Relaxed structures: Zr5Ti2N7

The amount of Ta in Zr5Ti2N7 was varied, by putting it in place of one Zr atom (site 2 of 3) in cells of 70, 28 and 14 atoms. In each cell the atoms and the lattice relaxed.

Zr5Ti2N7 (I4/mmm), relaxed in LDA (VASP):
{"group": "I4/mmm", "cell": {"a": 3.151, "c": 31.044}, "sites": [["N", "2a", 0, 0, 0], ["N", "4e", 0, 0, 0.1434], ["N", "4e", 0, 0, 0.2874], ["N", "4e", 0, 0, 0.4261], ["Ti", "4e", 0, 0, 0.3566], ["Zr", "2b", 0, 0, 0.5], ["Zr", "4e", 0, 0, 0.0739], ["Zr", "4e", 0, 0, 0.2128]]}

Zr5Ti2N7 (I4/mmm), relaxed in vdW-DF3-opt2 (Quantum ESPRESSO):
{"group": "I4/mmm", "cell": {"a": 3.183, "c": 31.375}, "sites": [["N", "2a", 0, 0, 0], ["N", "4e", 0, 0, 0.1434], ["N", "4e", 0, 0, 0.2873], ["N", "4e", 0, 0, 0.4262], ["Ti", "4e", 0, 0, 0.3567], ["Zr", "2b", 0, 0, 0.5], ["Zr", "4e", 0, 0, 0.0739], ["Zr", "4e", 0, 0, 0.2126]]}

Ta substituting for Zr (site 2 of 3) in Zr5Ti2N7 (I4/mmm), 4% Ta, relaxed in r2SCAN (our DFT code):
{"group": "I4/m", "cell": {"a": 7.117, "c": 31.473}, "sites": [["N", "2b", 0, 0, 0.5], ["N", "4e", 0, 0, 0.0723], ["N", "4e", 0, 0, 0.2127], ["N", "4e", 0, 0, 0.3566], ["N", "8h", 0.0997, 0.2936, 0], ["N", "16i", 0.1, 0.3001, 0.1431], ["N", "16i", 0.1001, 0.3001, 0.2871], ["N", "16i", 0.1001, 0.3003, 0.4264], ["Ta", "2a", 0, 0, 0], ["Ti", "4e", 0, 0, 0.1432], ["Ti", "16i", 0.1004, 0.3005, 0.3568], ["Zr", "4e", 0, 0, 0.2877], ["Zr", "4e", 0, 0, 0.4258], ["Zr", "8h", 0.0993, 0.3011, 0.5], ["Zr", "16i", 0.1, 0.2993, 0.0738], ["Zr", "16i", 0.1002, 0.3001, 0.2122]]}

Ta substituting for Zr (site 2 of 3) in Zr5Ti2N7 (I4/mmm), 4% Ta, relaxed in PBEsol (our DFT code):
{"group": "I4/m", "cell": {"a": 7.067, "c": 31.218}, "sites": [["N", "2b", 0, 0, 0.5], ["N", "4e", 0, 0, 0.0723], ["N", "4e", 0, 0, 0.2124], ["N", "4e", 0, 0, 0.3566], ["N", "8h", 0.0996, 0.2934, 0], ["N", "16i", 0.1, 0.3001, 0.1432], ["N", "16i", 0.1, 0.3004, 0.4262], ["N", "16i", 0.1, 0.3001, 0.2873], ["Ta", "2a", 0, 0, 0], ["Ti", "4e", 0, 0, 0.1432], ["Ti", "16i", 0.1, 0.3003, 0.3567], ["Zr", "4e", 0, 0, 0.2872], ["Zr", "4e", 0, 0, 0.4261], ["Zr", "8h", 0.0988, 0.301, 0.5], ["Zr", "16i", 0.1001, 0.2994, 0.0736], ["Zr", "16i", 0.1001, 0.3001, 0.2126]]}

Ta substituting for Zr (site 2 of 3) in Zr5Ti2N7 (I4/mmm), 4% Ta, relaxed in HSE06 (our DFT code):
{"group": "I4/m", "cell": {"a": 7.076, "c": 31.32}, "sites": [["N", "2b", 0, 0, 0.5], ["N", "4e", 0, 0, 0.0728], ["N", "4e", 0, 0, 0.2127], ["N", "4e", 0, 0, 0.3566], ["N", "8h", 0.1, 0.295, 0], ["N", "16i", 0.0999, 0.3002, 0.1431], ["N", "16i", 0.1001, 0.3003, 0.4264], ["N", "16i", 0.1001, 0.3002, 0.287], ["Ta", "2a", 0, 0, 0], ["Ti", "4e", 0, 0, 0.1433], ["Ti", "16i", 0.1014, 0.301, 0.3567], ["Zr", "4e", 0, 0, 0.2877], ["Zr", "4e", 0, 0, 0.4257], ["Zr", "8h", 0.0997, 0.3012, 0.5], ["Zr", "16i", 0.0999, 0.2991, 0.0737], ["Zr", "16i", 0.1005, 0.3003, 0.2122]]}

Ta substituting for Zr (site 2 of 3) in Zr5Ti2N7 (I4/mmm), 10% Ta, relaxed in r2SCAN (our DFT code):
28
Lattice="3.1745 3.1745 0 3.1744 -3.1744 0 -1.5873 -1.5873 -15.7192" pbc="T T T"
Zr 1.587 -1.587 -13.402
N 0 0 -13.442
N 3.174 0 -13.421
Zr 1.587 1.587 -13.41
N 1.587 -1.587 -11.226
Ti 0 0 -11.211
Ti 3.174 0 -11.233
N 1.587 1.587 -11.225
Zr 1.587 -1.587 -9.055
N 0 0 -9.03
N 3.174 0 -9.021
Zr 1.587 1.587 -9.043
N 1.587 -1.587 -6.698
Zr 0 0 -6.676
Zr 3.174 0 -6.664
N 1.587 1.587 -6.689
Ti 1.587 -1.587 -4.486
N 0 0 -4.494
N 3.174 0 -4.493
Ti 1.587 1.587 -4.509
N 1.587 -1.587 -2.298
Zr 0 0 -2.309
Zr 3.174 0 -2.317
N 1.587 1.587 -2.277
Zr 1.587 -1.587 0
N 0 0 0
N 3.174 0 0
Ta 1.587 1.587 0

Ta substituting for Zr (site 2 of 3) in Zr5Ti2N7 (I4/mmm), 10% Ta, relaxed in PBEsol (our DFT code):
28
Lattice="3.1536 3.1536 0 3.1536 -3.1536 0 -1.5768 -1.5768 -15.5894" pbc="T T T"
Zr 1.577 -1.577 -13.298
N 0 0 -13.331
N 3.154 0 -13.302
Zr 1.577 1.577 -13.303
N 1.577 -1.577 -11.13
Ti 0 0 -11.122
Ti 3.154 0 -11.135
N 1.577 1.577 -11.129
Zr 1.577 -1.577 -8.965
N 0 0 -8.964
N 3.154 0 -8.955
Zr 1.577 1.577 -8.957
N 1.577 -1.577 -6.634
Zr 0 0 -6.632
Zr 3.154 0 -6.624
N 1.577 1.577 -6.625
Ti 1.577 -1.577 -4.455
N 0 0 -4.46
N 3.154 0 -4.459
Ti 1.577 1.577 -4.467
N 1.577 -1.577 -2.288
Zr 0 0 -2.286
Zr 3.154 0 -2.291
N 1.577 1.577 -2.259
Zr 1.577 -1.577 0
N 0 0 0
N 3.154 0 0
Ta 1.577 1.577 0

Ta substituting for Zr (site 2 of 3) in Zr5Ti2N7 (I4/mmm), 10% Ta, relaxed in HSE06 (our DFT code):
28
Lattice="3.1565 3.1565 0 3.1559 -3.1559 0 -1.5782 -1.5782 -15.6479" pbc="T T T"
N 0 0 -13.371
N 3.156 0 -13.364
Zr 1.578 1.578 -13.353
Zr 1.578 -1.578 -13.338
N 1.578 -1.578 -11.176
Ti 0 0 -11.151
Ti 3.156 0 -11.186
N 1.578 1.578 -11.173
Zr 1.578 -1.578 -9.02
N 0 0 -8.986
N 3.156 0 -8.976
Zr 1.578 1.578 -8.997
N 1.578 -1.578 -6.672
Zr 0 0 -6.651
N 1.578 1.578 -6.662
Zr 3.156 0 -6.628
Ti 1.578 -1.578 -4.462
N 0 0 -4.474
N 3.156 0 -4.472
Ti 1.578 1.578 -4.497
N 1.578 -1.578 -2.284
Zr 0 0 -2.295
Zr 3.156 0 -2.31
N 1.578 1.578 -2.277
Zr 1.578 -1.578 0
N 0 0 0
N 3.156 0 0
Ta 1.578 1.578 0

Ta substituting for Zr (site 2 of 3) in Zr5Ti2N7 (I4/mmm), 20% Ta, relaxed in r2SCAN (our DFT code):
14
Lattice="0 -3.1643 0 -3.1643 0 0 1.5821 -1.5821 -15.6654" pbc="T T T"
N 0 -3.164 -13.413
Zr -1.582 -1.582 -13.395
Ti 0 -3.164 -11.199
N -1.582 -1.582 -11.207
N 0 -3.164 -9.001
Zr -1.582 -1.582 -9.032
N -1.582 -1.582 -6.664
Zr 0 -3.164 -6.634
N 0 -3.164 -4.459
Ti -1.582 -1.582 -4.466
Zr 0 -3.164 -2.27
N -1.582 -1.582 -2.253
Ta -1.582 -1.582 0
N 0 0 0

Ta substituting for Zr (site 2 of 3) in Zr5Ti2N7 (I4/mmm), 20% Ta, relaxed in PBEsol (our DFT code):
14
Lattice="0 -3.1441 0 -3.1441 0 0 1.5721 -1.5721 -15.5373" pbc="T T T"
N 0 -3.144 -13.298
Zr -1.572 -1.572 -13.285
Ti 0 -3.144 -11.107
N -1.572 -1.572 -11.109
N 0 -3.144 -8.937
Zr -1.572 -1.572 -8.942
Zr 0 -3.144 -6.596
N -1.572 -1.572 -6.6
N 0 -3.144 -4.428
Ti -1.572 -1.572 -4.431
Zr 0 -3.144 -2.252
N -1.572 -1.572 -2.239
Ta -1.572 -1.572 0
N 0 0 0

Ta substituting for Zr (site 2 of 3) in Zr5Ti2N7 (I4/mmm), 20% Ta, relaxed in LDA (VASP):
14
Lattice="0 -3.1279 0 -3.1279 0 0 1.564 -1.564 -15.46" pbc="T T T"
N 0 -3.128 -13.229
Zr -1.564 -1.564 -13.216
N -1.564 -1.564 -11.053
Ti 0 -3.128 -11.05
N 0 -3.128 -8.894
Zr -1.564 -1.564 -8.896
Zr 0 -3.128 -6.564
N -1.564 -1.564 -6.566
N 0 -3.128 -4.407
Ti -1.564 -1.564 -4.41
Zr 0 -3.128 -2.244
N -1.564 -1.564 -2.231
Ta -1.564 -1.564 0
N 0 0 0

Ta substituting for Zr (site 2 of 3) in Zr5Ti2N7 (I4/mmm), 20% Ta, relaxed in vdW-DF3-opt2 (Quantum ESPRESSO):
14
Lattice="0 -3.1596 0 -3.1596 0 0 1.5798 -1.5798 -15.6221" pbc="T T T"
N 0 -3.16 -13.37
Zr -1.58 -1.58 -13.357
Ti 0 -3.16 -11.166
N -1.58 -1.58 -11.171
N 0 -3.16 -8.982
Zr -1.58 -1.58 -8.993
Zr 0 -3.16 -6.629
N -1.58 -1.58 -6.641
N 0 -3.16 -4.451
Ti -1.58 -1.58 -4.456
Zr 0 -3.16 -2.265
N -1.58 -1.58 -2.252
Ta -1.58 -1.58 0
N 0 0 0

Ta substituting for Zr (site 2 of 3) in Zr5Ti2N7 (I4/mmm), 20% Ta, relaxed in HSE06 (our DFT code):
14
Lattice="0 -3.147 0 -3.147 0 0 1.5735 -1.5735 -15.5895" pbc="T T T"
N 0 -3.147 -13.342
Zr -1.573 -1.573 -13.332
N -1.573 -1.573 -11.153
Ti 0 -3.147 -11.145
N 0 -3.147 -8.955
Zr -1.573 -1.573 -8.99
Zr 0 -3.147 -6.6
N -1.573 -1.573 -6.634
N 0 -3.147 -4.436
Ti -1.573 -1.573 -4.445
Zr 0 -3.147 -2.257
N -1.573 -1.573 -2.248
Ta -1.573 -1.573 0
N 0 0 0
